Relaxed structures: Al3N2P

One point defect at a time was put into Al3N2P: N vacancy (site 1 of 4); Al vacancy (site 3 of 6); Al vacancy (site 6 of 6). The perfect cell has 36 atoms. Its lattice was held, and the atoms relaxed.

Al3N2P (P3m1), relaxed in r2SCAN (VASP):
{"group": "P3m1", "cell": {"a": 3.333, "c": 16.501}, "sites": [["Al", "1a", 0, 0, 0.1787], ["Al", "1a", 0, 0, 0.4692], ["Al", "1a", 0, 0, 0.8246], ["Al", "1c", "2/3", "1/3", 0.0327], ["Al", "1c", "2/3", "1/3", 0.324], ["Al", "1c", "2/3", "1/3", 0.6784], ["N", "1a", 0, 0, 0.2931], ["N", "1c", "2/3", "1/3", 0.148], ["N", "1c", "2/3", "1/3", 0.4385], ["N", "1c", "2/3", "1/3", 0.7935], ["P", "1a", 0, 0, 0.6122], ["P", "1a", 0, 0, 0.9671]]}

A neutral N vacancy (site 1 of 4) in Al3N2P (P3m1), 36-atom cell, relaxed in r2SCAN (VASP):
{"group": "P31m", "cell": {"a": 5.772, "c": 16.501}, "sites": [["Al", "1a", 0, 0, 0.19], ["Al", "1a", 0, 0, 0.4684], ["Al", "1a", 0, 0, 0.8237], ["Al", "2b", "1/3", "2/3", 0.1779], ["Al", "2b", "1/3", "2/3", 0.4686], ["Al", "2b", "1/3", "2/3", 0.8256], ["Al", "3c", 0, 0.6486, 0.3222], ["Al", "3c", 0, 0.6659, 0.6779], ["Al", "3c", 0, 0.6712, 0.0339], ["N", "2b", "1/3", "2/3", 0.2924], ["N", "3c", 0, 0.6658, 0.7929], ["N", "3c", 0, 0.6672, 0.1494], ["N", "3c", 0, 0.668, 0.4367], ["P", "1a", 0, 0, 0.6117], ["P", "1a", 0, 0, 0.9653], ["P", "2b", "1/3", "2/3", 0.6111], ["P", "2b", "1/3", "2/3", 0.9689]]}

A neutral N vacancy (site 1 of 4) in Al3N2P (P3m1), 36-atom cell, relaxed in PBE (VASP):
{"group": "P31m", "cell": {"a": 5.807, "c": 16.645}, "sites": [["Al", "1a", 0, 0, 0.1899], ["Al", "1a", 0, 0, 0.4678], ["Al", "1a", 0, 0, 0.8234], ["Al", "2b", "1/3", "2/3", 0.1783], ["Al", "2b", "1/3", "2/3", 0.4679], ["Al", "2b", "1/3", "2/3", 0.8252], ["Al", "3c", 0, 0.3289, 0.0345], ["Al", "3c", 0, 0.334, 0.6783], ["Al", "3c", 0, 0.3498, 0.3222], ["N", "2b", "1/3", "2/3", 0.2927], ["N", "3c", 0, 0.3318, 0.4368], ["N", "3c", 0, 0.3328, 0.1496], ["N", "3c", 0, 0.3342, 0.7931], ["P", "1a", 0, 0, 0.6112], ["P", "1a", 0, 0, 0.9651], ["P", "2b", "1/3", "2/3", 0.6105], ["P", "2b", "1/3", "2/3", 0.9684]]}

A neutral Al vacancy (site 3 of 6) in Al3N2P (P3m1), 36-atom cell, relaxed in r2SCAN (VASP):
{"group": "P31m", "cell": {"a": 5.772, "c": 16.501}, "sites": [["Al", "1a", 0, 0, 0.1844], ["Al", "1a", 0, 0, 0.8251], ["Al", "2b", "1/3", "2/3", 0.1809], ["Al", "2b", "1/3", "2/3", 0.4675], ["Al", "2b", "1/3", "2/3", 0.8213], ["Al", "3c", 0, 0.661, 0.3293], ["Al", "3c", 0, 0.6665, 0.0345], ["Al", "3c", 0, 0.6875, 0.6799], ["N", "1a", 0, 0, 0.2975], ["N", "2b", "1/3", "2/3", 0.291], ["N", "3c", 0, 0.5832, 0.4366], ["N", "3c", 0, 0.6684, 0.1463], ["N", "3c", 0, 0.6701, 0.7943], ["P", "1a", 0, 0, 0.5954], ["P", "1a", 0, 0, 0.9657], ["P", "2b", "1/3", "2/3", 0.6152], ["P", "2b", "1/3", "2/3", 0.9644]]}

A neutral Al vacancy (site 3 of 6) in Al3N2P (P3m1), 36-atom cell, relaxed in PBE (VASP):
{"group": "P31m", "cell": {"a": 5.807, "c": 16.645}, "sites": [["Al", "1a", 0, 0, 0.1843], ["Al", "1a", 0, 0, 0.8254], ["Al", "2b", "1/3", "2/3", 0.181], ["Al", "2b", "1/3", "2/3", 0.4667], ["Al", "2b", "1/3", "2/3", 0.8212], ["Al", "3c", 0, 0.312, 0.6802], ["Al", "3c", 0, 0.3339, 0.0347], ["Al", "3c", 0, 0.3383, 0.3293], ["N", "1a", 0, 0, 0.2972], ["N", "2b", "1/3", "2/3", 0.2911], ["N", "3c", 0, 0.3299, 0.7947], ["N", "3c", 0, 0.3317, 0.1464], ["N", "3c", 0, 0.4136, 0.4367], ["P", "1a", 0, 0, 0.5949], ["P", "1a", 0, 0, 0.9658], ["P", "2b", "1/3", "2/3", 0.6149], ["P", "2b", "1/3", "2/3", 0.9641]]}

A neutral Al vacancy (site 6 of 6) in Al3N2P (P3m1), 36-atom cell, relaxed in r2SCAN (VASP):
{"group": "P31m", "cell": {"a": 5.772, "c": 16.501}, "sites": [["Al", "1a", 0, 0, 0.3075], ["Al", "1a", 0, 0, 0.6794], ["Al", "2b", "1/3", "2/3", 0.0314], ["Al", "2b", "1/3", "2/3", 0.3226], ["Al", "2b", "1/3", "2/3", 0.6808], ["Al", "3c", 0, 0.3302, 0.4589], ["Al", "3c", 0, 0.3303, 0.1796], ["Al", "3c", 0, 0.3308, 0.8293], ["N", "1a", 0, 0, 0.1756], ["N", "1a", 0, 0, 0.431], ["N", "1a", 0, 0, 0.793], ["N", "2b", "1/3", "2/3", 0.1457], ["N", "2b", "1/3", "2/3", 0.4378], ["N", "2b", "1/3", "2/3", 0.7959], ["N", "3c", 0, 0.3496, 0.2952], ["P", "3c", 0, 0.2708, 0.972], ["P", "3c", 0, 0.334, 0.6091]]}

A neutral Al vacancy (site 6 of 6) in Al3N2P (P3m1), 36-atom cell, relaxed in PBE (VASP):
{"group": "P31m", "cell": {"a": 5.807, "c": 16.645}, "sites": [["Al", "1a", 0, 0, 0.3071], ["Al", "1a", 0, 0, 0.6799], ["Al", "2b", "1/3", "2/3", 0.0307], ["Al", "2b", "1/3", "2/3", 0.3223], ["Al", "2b", "1/3", "2/3", 0.6815], ["Al", "3c", 0, 0.6692, 0.83], ["Al", "3c", 0, 0.6694, 0.179], ["Al", "3c", 0, 0.6699, 0.4589], ["N", "1a", 0, 0, 0.1754], ["N", "1a", 0, 0, 0.4311], ["N", "1a", 0, 0, 0.7933], ["N", "2b", "1/3", "2/3", 0.1452], ["N", "2b", "1/3", "2/3", 0.4377], ["N", "2b", "1/3", "2/3", 0.7965], ["N", "3c", 0, 0.6506, 0.2948], ["P", "3c", 0, 0.6657, 0.6091], ["P", "3c", 0, 0.7321, 0.9722]]}
